Relaxed structures: Ti2NbMo3N6

In Ti2NbMo3N6, every Mo atom was replaced by V, Ta or W. Each began in the structure of Ti2NbMo3N6, and the atoms and the lattice relaxed within its symmetry.

Ti2NbV3N6 (R3), relaxed in PBEsol:
{"group": "R3", "cell": {"a": 4.886, "c": 16.046}, "sites": [["N", "9b", 0.0014, 0.6638, 0.9143], ["N", "9b", 0.0079, 0.3395, 0.4189], ["Nb", "3a", 0, 0, 0.0001], ["Ti", "3a", 0, 0, 0.3328], ["Ti", "3a", 0, 0, 0.5007], ["V", "3a", 0, 0, 0.1679], ["V", "3a", 0, 0, 0.6671], ["V", "3a", 0, 0, 0.8316]]}

Ti2NbV3N6 (R3), relaxed in r2SCAN+SOC:
{"group": "R3", "cell": {"a": 4.94, "c": 16.027}, "sites": [["N", "9b", 0.0027, 0.3288, 0.2477], ["N", "9b", 0.0043, 0.6695, 0.419], ["Nb", "3a", 0, 0, 0.9998], ["Ti", "3a", 0, 0, 0.4991], ["Ti", "3a", 0, 0, 0.6674], ["V", "3a", 0, 0, 0.1687], ["V", "3a", 0, 0, 0.3328], ["V", "3a", 0, 0, 0.8321]]}

Ti2NbTa3N6 (R3), relaxed in PBEsol:
{"group": "R3", "cell": {"a": 5.019, "c": 16.992}, "sites": [["N", "9b", 0.0001, 0.6631, 0.084], ["N", "9b", 0.0045, 0.3351, 0.2494], ["Nb", "3a", 0, 0, 0.9997], ["Ta", "3a", 0, 0, 0.1665], ["Ta", "3a", 0, 0, 0.3347], ["Ta", "3a", 0, 0, 0.8323], ["Ti", "3a", 0, 0, 0.5014], ["Ti", "3a", 0, 0, 0.6653]]}

Ti2NbTa3N6 (R3), relaxed in r2SCAN+SOC:
{"group": "R3", "cell": {"a": 5.055, "c": 17.03}, "sites": [["N", "9b", 0.0002, 0.6625, 0.0843], ["N", "9b", 0.0046, 0.3343, 0.249], ["Nb", "3a", 0, 0, 0.9997], ["Ta", "3a", 0, 0, 0.1666], ["Ta", "3a", 0, 0, 0.3347], ["Ta", "3a", 0, 0, 0.8322], ["Ti", "3a", 0, 0, 0.5015], ["Ti", "3a", 0, 0, 0.6653]]}

Ti2NbW3N6 (R3), relaxed in PBEsol:
{"group": "R3", "cell": {"a": 4.906, "c": 16.996}, "sites": [["N", "9b", 0.0026, 0.3397, 0.0842], ["N", "9b", 0.0046, 0.6707, 0.2491], ["Nb", "3a", 0, 0, 0.0002], ["Ti", "3a", 0, 0, 0.3345], ["Ti", "3a", 0, 0, 0.4991], ["W", "3a", 0, 0, 0.1677], ["W", "3a", 0, 0, 0.6653], ["W", "3a", 0, 0, 0.8332]]}

Ti2NbW3N6 (R3), relaxed in r2SCAN+SOC:
{"group": "R3", "cell": {"a": 4.937, "c": 17.055}, "sites": [["N", "9b", 0.0005, 0.6622, 0.0844], ["N", "9b", 0.0071, 0.3369, 0.249], ["Nb", "3a", 0, 0, 0.9998], ["Ti", "3a", 0, 0, 0.5008], ["Ti", "3a", 0, 0, 0.6654], ["W", "3a", 0, 0, 0.1669], ["W", "3a", 0, 0, 0.3346], ["W", "3a", 0, 0, 0.8322]]}

Ti2NbTa3N6 (R3), held on the lattice of Ti2NbMo3N6, relaxed in r2SCAN:
{"group": "R3", "cell": {"a": 4.96, "c": 16.876}, "sites": [["N", "9b", 0.0028, 0.3393, 0.0841], ["N", "9b", 0.0047, 0.6712, 0.2492], ["Nb", "3a", 0, 0, 0.0002], ["Ta", "3a", 0, 0, 0.1676], ["Ta", "3a", 0, 0, 0.6654], ["Ta", "3a", 0, 0, 0.8335], ["Ti", "3a", 0, 0, 0.3346], ["Ti", "3a", 0, 0, 0.4987]]}

Ti2NbTa3N6 (R3), held on the lattice of Ti2NbMo3N6, relaxed in PBEsol:
{"group": "R3", "cell": {"a": 4.918, "c": 16.828}, "sites": [["N", "9b", 0.0001, 0.6625, 0.0838], ["N", "9b", 0.0061, 0.337, 0.2495], ["Nb", "3a", 0, 0, 0.9998], ["Ta", "3a", 0, 0, 0.1665], ["Ta", "3a", 0, 0, 0.3345], ["Ta", "3a", 0, 0, 0.8325], ["Ti", "3a", 0, 0, 0.5013], ["Ti", "3a", 0, 0, 0.6655]]}

Ti2NbTa3N6 (R3), held on the lattice of Ti2NbMo3N6, relaxed in r2SCAN+SOC:
{"group": "R3", "cell": {"a": 4.96, "c": 16.876}, "sites": [["N", "9b", 0.0002, 0.6621, 0.0841], ["N", "9b", 0.0059, 0.3361, 0.2492], ["Nb", "3a", 0, 0, 0.9998], ["Ta", "3a", 0, 0, 0.1665], ["Ta", "3a", 0, 0, 0.3346], ["Ta", "3a", 0, 0, 0.8324], ["Ti", "3a", 0, 0, 0.5013], ["Ti", "3a", 0, 0, 0.6654]]}
